Relaxed structures: Al2SeS

The S and Se atoms of Al2SeS were arranged in different patterns on the sites that they share. All patterns used one cell of 16 atoms with 8 of these sites, and the atoms and the lattice relaxed.

Al2SeS (P-6m2), P-6m2 order with 33% unlike pairs, relaxed in r2SCAN+D3(BJ) (VASP):
{"group": "P-6m2", "cell": {"a": 3.647, "c": 16.123}, "sites": [["Al", "2g", 0, 0, 0.0798], ["Al", "2h", "1/3", "2/3", 0.4201], ["S", "2i", "2/3", "1/3", 0.3582], ["Se", "2h", "1/3", "2/3", 0.1532]]}

Al2SeS (P-6m2), P-6m2 order with 33% unlike pairs, relaxed in PBE+D3(BJ) (VASP):
{"group": "P-6m2", "cell": {"a": 3.637, "c": 15.986}, "sites": [["Al", "2h", "1/3", "2/3", 0.4196], ["Al", "2i", "2/3", "1/3", 0.0802], ["S", "2g", 0, 0, 0.3555], ["Se", "2h", "1/3", "2/3", 0.1563]]}

Al2SeS (P3m1), P3m1 order with 33% unlike pairs, relaxed in r2SCAN+D3(BJ) (VASP):
{"group": "P3m1", "cell": {"a": 3.646, "c": 16.12}, "sites": [["Al", "1a", 0, 0, 0.0828], ["Al", "1a", 0, 0, 0.923], ["Al", "1c", "2/3", "1/3", 0.4229], ["Al", "1c", "2/3", "1/3", 0.5827], ["S", "1b", "1/3", "2/3", 0.6446], ["S", "1c", "2/3", "1/3", 0.1448], ["Se", "1b", "1/3", "2/3", 0.3495], ["Se", "1c", "2/3", "1/3", 0.8496]]}

Al2SeS (P3m1), P3m1 order with 33% unlike pairs, relaxed in PBE+D3(BJ) (VASP):
{"group": "P3m1", "cell": {"a": 3.637, "c": 15.986}, "sites": [["Al", "1a", 0, 0, 0.0834], ["Al", "1a", 0, 0, 0.9227], ["Al", "1c", "2/3", "1/3", 0.4226], ["Al", "1c", "2/3", "1/3", 0.5832], ["S", "1b", "1/3", "2/3", 0.6474], ["S", "1c", "2/3", "1/3", 0.1476], ["Se", "1b", "1/3", "2/3", 0.3465], ["Se", "1c", "2/3", "1/3", 0.8467]]}

Al2SeS (P-6m2), P-6m2 order with 0% unlike pairs, relaxed in r2SCAN+D3(BJ) (VASP):
{"group": "P-6m2", "cell": {"a": 3.646, "c": 32.223}, "sites": [["Al", "2h", "1/3", "2/3", 0.2183], ["Al", "2h", "1/3", "2/3", 0.2982], ["Al", "2i", "2/3", "1/3", 0.0399], ["Al", "2i", "2/3", "1/3", 0.46], ["S", "2g", 0, 0, 0.3292], ["S", "2h", "1/3", "2/3", 0.429], ["Se", "2g", 0, 0, 0.1815], ["Se", "2h", "1/3", "2/3", 0.0767]]}

Al2SeS (P-6m2), P-6m2 order with 0% unlike pairs, relaxed in PBE+D3(BJ) (VASP):
{"group": "P-6m2", "cell": {"a": 3.637, "c": 31.951}, "sites": [["Al", "2h", "1/3", "2/3", 0.2178], ["Al", "2h", "1/3", "2/3", 0.2982], ["Al", "2i", "2/3", "1/3", 0.0401], ["Al", "2i", "2/3", "1/3", 0.4598], ["S", "2g", 0, 0, 0.3302], ["S", "2h", "1/3", "2/3", 0.4277], ["Se", "2g", 0, 0, 0.1797], ["Se", "2h", "1/3", "2/3", 0.0782]]}

Al2SeS (P3m1), P3m1 order with 0% unlike pairs, relaxed in r2SCAN+D3(BJ) (VASP):
{"group": "P3m1", "cell": {"a": 3.646, "c": 16.116}, "sites": [["Al", "1a", 0, 0, 0.088], ["Al", "1a", 0, 0, 0.9282], ["Al", "1b", "1/3", "2/3", 0.4119], ["Al", "1b", "1/3", "2/3", 0.5717], ["S", "1b", "1/3", "2/3", 0.15], ["S", "1c", "2/3", "1/3", 0.35], ["Se", "1b", "1/3", "2/3", 0.8548], ["Se", "1c", "2/3", "1/3", 0.6452]]}

Al2SeS (P3m1), P3m1 order with 0% unlike pairs, relaxed in PBE+D3(BJ) (VASP):
{"group": "P3m1", "cell": {"a": 3.637, "c": 15.978}, "sites": [["Al", "1a", 0, 0, 0.0725], ["Al", "1a", 0, 0, 0.9118], ["Al", "1c", "2/3", "1/3", 0.4275], ["Al", "1c", "2/3", "1/3", 0.5882], ["S", "1b", "1/3", "2/3", 0.6523], ["S", "1c", "2/3", "1/3", 0.8476], ["Se", "1b", "1/3", "2/3", 0.3513], ["Se", "1c", "2/3", "1/3", 0.1487]]}
